Relaxed structures: Zr3Pt2Se10

In Zr3Pt2Se10, every Pt atom was replaced by Ti, V or Nb. Each began in the structure of Zr3Pt2Se10, and the atoms and the lattice relaxed within its symmetry.

Zr3Pt2Se10 (C2/m), relaxed in r2SCAN+D3(BJ) (VASP):
{"group": "C2/m", "cell": {"a": 13.971, "b": 3.747, "c": 13.929, "beta": 90.92}, "sites": [["Pt", "4i", 0.2033, 0, 0.6018], ["Se", "4i", 0.0196, 0, 0.1919], ["Se", "4i", 0.0808, 0.5, 0.6073], ["Se", "4i", 0.1365, 0.5, 0.9889], ["Se", "4i", 0.1798, 0, 0.4241], ["Se", "4i", 0.2467, 0.5, 0.2184], ["Zr", "2a", 0, 0, 0], ["Zr", "4i", 0.118, 0.5, 0.795]]}

Zr3Ti2Se10 (C2/m), relaxed in rev-vdW-DF2 (VASP):
{"group": "C2/m", "cell": {"a": 13.764, "b": 3.676, "c": 14.076, "beta": 91.94}, "sites": [["Se", "4i", 0.0378, 0, 0.1894], ["Se", "4i", 0.0695, 0.5, 0.6063], ["Se", "4i", 0.1404, 0.5, 0.9841], ["Se", "4i", 0.1674, 0, 0.4168], ["Se", "4i", 0.2422, 0, 0.776], ["Ti", "4i", 0.2013, 0, 0.5948], ["Zr", "2a", 0, 0, 0], ["Zr", "4i", 0.103, 0.5, 0.7941]]}

Zr3V2Se10 (C2/m), spin-polarized, relaxed in rev-vdW-DF2 (VASP):
{"group": "C2/m", "cell": {"a": 13.778, "b": 3.62, "c": 13.896, "beta": 90.68}, "sites": [["Se", "4i", 0.0332, 0, 0.1915], ["Se", "4i", 0.0749, 0.5, 0.6026], ["Se", "4i", 0.1416, 0.5, 0.9843], ["Se", "4i", 0.1651, 0, 0.4166], ["Se", "4i", 0.2486, 0, 0.7719], ["V", "4i", 0.2053, 0, 0.5874], ["Zr", "2a", 0, 0, 0], ["Zr", "4i", 0.1098, 0.5, 0.7903]]}

Zr3Nb2Se10 (C2/m), relaxed in rev-vdW-DF2 (VASP):
{"group": "C2/m", "cell": {"a": 13.827, "b": 3.632, "c": 14.045, "beta": 90.77}, "sites": [["Nb", "4i", 0.2077, 0, 0.59], ["Se", "4i", 0.033, 0, 0.1896], ["Se", "4i", 0.0687, 0.5, 0.6062], ["Se", "4i", 0.1409, 0.5, 0.9841], ["Se", "4i", 0.1561, 0, 0.4126], ["Se", "4i", 0.2486, 0, 0.7777], ["Zr", "2a", 0, 0, 0], ["Zr", "4i", 0.1089, 0.5, 0.7924]]}
